Relaxed structures: VZrS2Se2

The amount of As in VZrS2Se2 was varied, by putting it in place of one Se atom in cells of 24 and 12 atoms. In each cell the atoms and the lattice relaxed.

VZrS2Se2 (P-3m1), spin-polarized, relaxed in r2SCAN+D3(BJ) (VASP):
{"group": "P-3m1", "cell": {"a": 3.553, "c": 11.856}, "sites": [["S", "2d", "1/3", "2/3", 0.3738], ["Se", "2d", "1/3", "2/3", 0.8758], ["V", "1a", 0, 0, 0], ["Zr", "1b", 0, 0, 0.5]]}

As substituting for Se in VZrS2Se2 (P-3m1), 12.5% As, spin-polarized, relaxed in r2SCAN+D3(BJ) (VASP):
{"group": "P3m1", "cell": {"a": 7.094, "c": 11.798}, "sites": [["As", "1a", 0, 0, 0.1277], ["S", "1a", 0, 0, 0.627], ["S", "1b", "1/3", "2/3", 0.3729], ["S", "3d", 0.3315, 0.1657, 0.3715], ["S", "3d", 0.5007, 0.0014, 0.6258], ["Se", "1b", "1/3", "2/3", 0.877], ["Se", "3d", 0.0036, 0.5018, 0.1253], ["Se", "3d", 0.3365, 0.1683, 0.8759], ["V", "1c", "2/3", "1/3", 0.0119], ["V", "3d", 0.1606, 0.3212, 0.9973], ["Zr", "1c", "2/3", "1/3", 0.4971], ["Zr", "3d", 0.1667, 0.3335, 0.4997]]}

As substituting for Se in VZrS2Se2 (P-3m1), 12.5% As, spin-polarized, relaxed in rev-vdW-DF2 (VASP):
{"group": "P3m1", "cell": {"a": 7.025, "c": 11.695}, "sites": [["As", "1a", 0, 0, 0.1315], ["S", "1a", 0, 0, 0.6306], ["S", "1b", "1/3", "2/3", 0.3688], ["S", "3d", 0.3309, 0.1655, 0.3671], ["S", "3d", 0.5009, 0.0017, 0.6295], ["Se", "1b", "1/3", "2/3", 0.8739], ["Se", "3d", 0.0013, 0.5007, 0.1289], ["Se", "3d", 0.3342, 0.1671, 0.8727], ["V", "1c", "2/3", "1/3", 0.0049], ["V", "3d", 0.1627, 0.3255, 0], ["Zr", "1c", "2/3", "1/3", 0.4967], ["Zr", "3d", 0.1667, 0.3335, 0.4996]]}

As substituting for Se in VZrS2Se2 (P-3m1), 25% As, spin-polarized, relaxed in r2SCAN+D3(BJ) (VASP):
12
Lattice="1.7713 -3.068 0 1.7713 3.068 0 0 0 23.3331" pbc="T T T"
V 0 0 0.066
As 1.771 -1.023 1.503
S 1.771 1.023 4.219
Zr 0 0 5.739
S 1.771 -1.023 7.232
Se 1.771 1.023 10.174
V 0 0 11.649
Se 1.771 -1.023 13.123
S 1.771 1.023 16.062
Zr 0 0 17.559
S 1.771 -1.023 19.065
Se 1.771 1.023 21.941

As substituting for Se in VZrS2Se2 (P-3m1), 25% As, spin-polarized, relaxed in rev-vdW-DF2 (VASP):
12
Lattice="1.7559 -3.0414 0 1.7559 3.0414 0 0 0 23.182" pbc="T T T"
V 0 0 0.088
As 1.756 -1.014 1.545
S 1.756 1.014 4.14
Zr 0 0 5.695
S 1.756 -1.014 7.221
Se 1.756 1.014 10.071
V 0 0 11.568
Se 1.756 -1.014 13.064
S 1.756 1.014 15.913
Zr 0 0 17.443
S 1.756 -1.014 18.98
Se 1.756 1.014 21.773
